Relaxed structures: CsSbCl6

One point defect at a time was put into CsSbCl6: Cl vacancy; Cs vacancy. The perfect cell has 32 atoms. Its lattice was held, and the atoms relaxed.

CsSbCl6 (R-3), relaxed in r2SCAN (VASP):
{"group": "R-3", "cell": {"a": 9.694, "c": 8.98}, "sites": [["Cl", "18f", 0.0533, 0.2217, 0.6555], ["Cs", "3a", 0, 0, 0], ["Sb", "3b", 0, 0, 0.5]]}

CsSbCl6 (R-3), relaxed in PBEsol (Quantum ESPRESSO):
{"group": "R-3", "cell": {"a": 9.708, "c": 8.843}, "sites": [["Cl", "18f", 0.054, 0.2219, 0.6587], ["Cs", "3a", 0, 0, 0], ["Sb", "3b", 0, 0, 0.5]]}

A neutral Cl vacancy in CsSbCl6 (R-3), 32-atom cell, spin-polarized, relaxed in r2SCAN (VASP):
31
Lattice="-4.8468 8.3948 0 4.8468 8.3948 0 -4.8468 -2.7983 -11.9727" pbc="T T T"
Cl -6.749 3.189 -11.853
Cl -3.534 4.194 -11.86
Cl -4.277 0.914 -11.836
Sb -4.853 2.777 -10.451
Cl -5.454 4.648 -9.088
Cl -3.45 -1.387 -8.966
Cl -2.962 2.371 -9.048
Cl -1.949 6.075 -8.969
Cs -4.885 8.318 -9.006
Cl -1.324 9.757 -9.039
Cl -4.299 12.008 -8.886
Sb 0.014 5.494 -7.579
Cs -4.849 2.972 -5.971
Cl -1.433 4.281 -5.971
Cl -2.952 13.609 -5.987
Cl -1.882 0.489 -5.89
Cl -4.251 6.586 -5.915
Cl -3.504 9.845 -5.896
Sb -4.833 8.426 -4.501
Cl -0.54 1.87 -3.079
Cl -2.927 7.964 -3.126
Cl -1.303 15.385 -3.115
Cl -3.506 4.229 -2.868
Cs 0.025 5.544 -2.938
Cl 0.577 9.345 -2.93
Cl -1.881 11.648 -2.901
Sb 0.004 11.183 -1.503
Cl -1.333 9.745 -0.141
Cl 1.886 10.718 -0.108
Cl -0.569 13.026 -0.088
Cs 0.002 16.777 -0.005

A neutral Cl vacancy in CsSbCl6 (R-3), 32-atom cell, spin-polarized, relaxed in PBEsol (Quantum ESPRESSO):
31
Lattice="-4.854 8.4075 0 4.854 8.4075 0 -4.854 -2.8025 -11.7913" pbc="T T T"
Cl -4.276 0.906 -11.658
Cl -6.754 3.183 -11.697
Cl -3.536 4.192 -11.701
Sb -4.859 2.781 -10.281
Cl -3.436 -1.42 -8.865
Cl -2.969 2.385 -8.864
Cl -5.468 4.667 -8.927
Cl -1.934 6.109 -8.875
Cs -4.905 8.301 -8.871
Cl -1.325 9.784 -8.853
Cl -4.322 11.976 -8.806
Sb 0.021 5.464 -7.493
Cs -4.854 3.032 -5.872
Cl -4.261 6.593 -5.851
Cl -2.977 13.623 -5.859
Cl -1.882 0.497 -5.83
Cl -1.463 4.343 -5.844
Cl -3.509 9.857 -5.843
Sb -4.839 8.443 -4.436
Cl -2.932 7.979 -3.055
Cl -0.537 1.88 -3.008
Cl -1.309 15.417 -3.042
Cs 0.035 5.51 -2.872
Cl 0.57 9.369 -2.925
Cl -1.876 11.69 -2.888
Cl -3.496 4.239 -2.839
Sb 0.006 11.202 -1.48
Cl -1.347 9.764 -0.121
Cl 1.883 10.714 -0.072
Cs -4.848 8.401 -0.016
Cl -0.559 13.044 -0.049

A neutral Cs vacancy in CsSbCl6 (R-3), 32-atom cell, spin-polarized, relaxed in r2SCAN (VASP):
{"group": "R-3", "cell": {"a": 9.694, "c": 35.918}, "sites": [["Cl", "18f", 0.0521, 0.8304, 0.9139], ["Cl", "18f", 0.0525, 0.8318, 0.1637], ["Cl", "18f", 0.0588, 0.8361, 0.4146], ["Cl", "18f", 0.0606, 0.8357, 0.6627], ["Cs", "3b", 0, 0, 0.5], ["Cs", "6c", 0, 0, 0.2509], ["Sb", "6c", 0, 0, 0.124], ["Sb", "6c", 0, 0, 0.3749]]}

A neutral Cs vacancy in CsSbCl6 (R-3), 32-atom cell, spin-polarized, relaxed in PBEsol (Quantum ESPRESSO):
{"group": "R-3", "cell": {"a": 9.708, "c": 35.374}, "sites": [["Cl", "18f", 0.0499, 0.2212, 0.9136], ["Cl", "18f", 0.0514, 0.2203, 0.1655], ["Cl", "18f", 0.0612, 0.2233, 0.4158], ["Cl", "18f", 0.0625, 0.2255, 0.663], ["Cs", "3b", 0, 0, 0.5], ["Cs", "6c", 0, 0, 0.2516], ["Sb", "6c", 0, 0, 0.125], ["Sb", "6c", 0, 0, 0.3753]]}
